Relaxed structures: AlNbO4

In AlNbO4, every Al atom was replaced by Ga or In. Each began in the structure of AlNbO4, and the atoms and the lattice relaxed within its symmetry.

AlNbO4 (I-4m2), relaxed in LAK (VASP):
{"group": "I-4m2", "cell": {"a": 3.842, "c": 9.617}, "sites": [["Al", "2a", 0, 0, 0], ["Nb", "2c", 0, 0.5, 0.25], ["O", "4e", 0, 0, 0.1975], ["O", "4f", 0, 0.5, 0.0386]]}

AlNbO4 (I-4m2), relaxed in AM05 (SIESTA):
{"group": "I-4m2", "cell": {"a": 3.818, "c": 9.499}, "sites": [["Al", "2a", 0, 0, 0], ["Nb", "2c", 0, 0.5, 0.25], ["O", "4e", 0, 0, 0.2025], ["O", "4f", 0, 0.5, 0.0399]]}

GaNbO4 (I-4m2), relaxed in r2SCAN (VASP):
{"group": "I-4m2", "cell": {"a": 3.826, "c": 9.972}, "sites": [["Ga", "2a", 0, 0, 0], ["Nb", "2c", 0, 0.5, 0.25], ["O", "4e", 0, 0, 0.207], ["O", "4f", 0, 0.5, 0.0488]]}

GaNbO4 (I-4m2), relaxed in LAK (VASP):
{"group": "I-4m2", "cell": {"a": 3.87, "c": 10.144}, "sites": [["Ga", "2a", 0, 0, 0], ["Nb", "2c", 0, 0.5, 0.25], ["O", "4e", 0, 0, 0.2036], ["O", "4f", 0, 0.5, 0.0488]]}

GaNbO4 (I-4m2), relaxed in AM05 (SIESTA):
{"group": "I-4m2", "cell": {"a": 3.821, "c": 10.201}, "sites": [["Ga", "2a", 0, 0, 0], ["Nb", "2c", 0, 0.5, 0.25], ["O", "4e", 0, 0, 0.2068], ["O", "4f", 0, 0.5, 0.0527]]}

InNbO4 (I-4m2), relaxed in r2SCAN (VASP):
{"group": "I-4m2", "cell": {"a": 3.891, "c": 11.06}, "sites": [["In", "2a", 0, 0, 0], ["Nb", "2c", 0, 0.5, 0.25], ["O", "4e", 0, 0, 0.2183], ["O", "4f", 0, 0.5, 0.0682]]}

InNbO4 (I-4m2), relaxed in PBEsol (Quantum ESPRESSO):
{"group": "I-4m2", "cell": {"a": 3.872, "c": 11.078}, "sites": [["In", "2a", 0, 0, 0], ["Nb", "2c", 0, 0.5, 0.25], ["O", "4e", 0, 0, 0.2175], ["O", "4f", 0, 0.5, 0.0684]]}

InNbO4 (I-4m2), relaxed in AM05 (SIESTA):
{"group": "I-4m2", "cell": {"a": 3.875, "c": 11.344}, "sites": [["In", "2a", 0, 0, 0], ["Nb", "2c", 0, 0.5, 0.25], ["O", "4e", 0, 0, 0.2178], ["O", "4f", 0, 0.5, 0.0718]]}

GaNbO4 (I-4m2), held on the lattice of AlNbO4, relaxed in r2SCAN (VASP):
{"group": "I-4m2", "cell": {"a": 3.803, "c": 9.463}, "sites": [["Ga", "2a", 0, 0, 0], ["Nb", "2c", 0, 0.5, 0.25], ["O", "4e", 0, 0, 0.2108], ["O", "4f", 0, 0.5, 0.0409]]}

GaNbO4 (I-4m2), held on the lattice of AlNbO4, relaxed in PBEsol (Quantum ESPRESSO):
{"group": "I-4m2", "cell": {"a": 3.802, "c": 9.485}, "sites": [["Ga", "2a", 0, 0, 0], ["Nb", "2c", 0, 0.5, 0.25], ["O", "4e", 0, 0, 0.2111], ["O", "4f", 0, 0.5, 0.0416]]}

GaNbO4 (I-4m2), held on the lattice of AlNbO4, relaxed in AM05 (SIESTA):
{"group": "I-4m2", "cell": {"a": 3.818, "c": 9.499}, "sites": [["Ga", "2a", 0, 0, 0], ["Nb", "2c", 0, 0.5, 0.25], ["O", "4e", 0, 0, 0.2121], ["O", "4f", 0, 0.5, 0.042]]}
